Relaxed structures: GaAlAs2

In GaAlAs2, every As atom was replaced by N, P or Sb. Each began in the structure of GaAlAs2, and the atoms and the lattice relaxed within its symmetry.

GaAlP2 (P-4m2), held on the lattice of GaAlAs2, relaxed in PBE (VASP):
{"group": "P-4m2", "cell": {"a": 4.063, "c": 5.733}, "sites": [["Al", "1a", 0, 0, 0], ["Ga", "1c", 0.5, 0.5, 0.5], ["P", "2g", 0, 0.5, 0.2477]]}
